Relaxed structures: YScAl2O6

In YScAl2O6, every Y atom was replaced by Ga, In, Lu or Bi. Each began in the structure of YScAl2O6, and the atoms and the lattice relaxed within its symmetry.

InScAl2O6 (I-42m), held on the lattice of YScAl2O6, relaxed in PBEsol:
{"group": "I-42m", "cell": {"a": 5.142, "c": 7.297}, "sites": [["Al", "4d", 0, 0.5, 0.25], ["In", "2b", 0, 0, 0.5], ["O", "4c", 0, 0.5, 0], ["O", "8i", 0.1729, 0.1729, 0.7521], ["Sc", "2a", 0, 0, 0]]}
